Nb3Ti2Ge3 (P63/mcm)

This crystal was derived from Hf3Ti2Ge3 (P63/mcm; itself made from Zr3Ti2Si3 by substitution) by replacing Hf by Nb.

How was it computed?
Quantum ESPRESSO relaxed the cell in PBEsol, with GBRV 1.5 ultrasoft PBEsol pseudopotentials, cutoffs of 45 Ry for the orbitals and 360 Ry for the density, and Gaussian smearing of 0.1 eV. A copy was also relaxed with the machine-learned potential PET-OMat-S.

Computing times, on virtual CPUs of a shared server
Method | k-points | One run
PBEsol (Quantum ESPRESSO) | 5×5×6 | 3.5 min on 8 CPUs
revTPSS (VASP) | 5×5×6 | not given
PET-OMat-S | n/a | under 1 s on 1 CPU
One run is the wall time to compute the 16-atom cell from scratch, at fixed geometry with those k-points, plus any analysis of its bands, orbitals and charges, which differs between methods.

The density of states is a broadened average over interpolated bands, and can be 20% or more from the value at the Fermi level itself.

Where are the atoms?
The crystal is hexagonal (P63/mcm). Its primitive cell in POSCAR format:
Nb3Ti2Ge3
1.0
7.564 0 0
-3.782 6.5506 0
0 0 5.1299
Ti Ge Nb
4 6 6
Direct
0.3333 0.6667 0.5
0.6667 0.3333 0.5
0.6667 0.3333 0
0.3333 0.6667 0
0.3988 0 0.25
0 0.3988 0.25
0.6012 0.6012 0.25
0.6012 0 0.75
0 0.6012 0.75
0.3988 0.3988 0.75
0.7596 0 0.25
0 0.7596 0.25
0.2404 0.2404 0.25
0.2404 0 0.75
0 0.2404 0.75
0.7596 0.7596 0.75

What is known of its stability?
At 0 K, PET-OMat-S finds a vibration that is very soft or unstable.

What does the calculation predict?
Formation energy (eV/atom): PBEsol gives −0.616, PET-OMat-S gives −0.589
Volume per atom (Å³): PBEsol gives 15.89, PET-OMat-S gives 16.42
Bulk modulus (GPa): PET-OMat-S gives 158
Density of states within 0.4 eV of E_F (states/eV per atom): PBEsol gives 0.88

It has no band gap in PBEsol, and the states at the Fermi level are mainly Nb d and Ti d.